Relaxed structures: Al2PAs

A uniaxial stress strained Al2PAs along [11-20]. Positive strain is tensile. Indices refer to the conventional cell of the ordered crystal (R3m). On the cubic axes of the simpler crystal in which P and As aren't told apart, [11-20] is of the type <110>. The atoms and the rest of the lattice relaxed, so that the only stress is the imposed one.

Al2PAs (R3m), -1.5% uniaxial strain along [11-20], relaxed in PBE (VASP):
{"group": "Cm", "cell": {"a": 6.911, "b": 3.912, "c": 6.914, "beta": 109.82}, "sites": [["Al", "2a", 0.0031, 0.5, 0.5073], ["Al", "2a", 0.498, 0.5, 0.9914], ["As", "2a", 0.3748, 0, 0.1266], ["P", "2a", 0.3742, 0.5, 0.6247]]}

Al2PAs (R3m), -0.75% uniaxial strain along [11-20], relaxed in PBE (VASP):
{"group": "Cm", "cell": {"a": 6.895, "b": 3.942, "c": 6.898, "beta": 109.64}, "sites": [["Al", "2a", 0.0028, 0.5, 0.5075], ["Al", "2a", 0.4977, 0.5, 0.9917], ["As", "2a", 0.375, 0, 0.1262], ["P", "2a", 0.3745, 0.5, 0.6245]]}

Al2PAs (R3m), +0.75% uniaxial strain along [11-20], relaxed in PBE (VASP):
{"group": "Cm", "cell": {"a": 6.862, "b": 4.001, "c": 6.865, "beta": 109.28}, "sites": [["Al", "2a", 0.003, 0, 0.0077], ["Al", "2a", 0.4976, 0, 0.4919], ["As", "2a", 0.1244, 0.5, 0.8744], ["P", "2a", 0.125, 0, 0.376]]}

Al2PAs (R3m), +1.5% uniaxial strain along [11-20], relaxed in PBE (VASP):
{"group": "Cm", "cell": {"a": 6.845, "b": 4.031, "c": 6.848, "beta": 109.09}, "sites": [["Al", "2a", 0.0033, 0, 0.0074], ["Al", "2a", 0.4978, 0, 0.4917], ["As", "2a", 0.1241, 0.5, 0.8747], ["P", "2a", 0.1247, 0, 0.3762]]}

Al2PAs (R3m), +1.5% uniaxial strain along [11-20], other dimensions held, relaxed in PBE (VASP):
{"group": "Cm", "cell": {"a": 6.879, "b": 4.031, "c": 6.881, "beta": 109.46}, "sites": [["Al", "2a", 0.0032, 0, 0.0074], ["Al", "2a", 0.4979, 0, 0.4917], ["As", "2a", 0.1241, 0.5, 0.8747], ["P", "2a", 0.1248, 0, 0.3761]]}
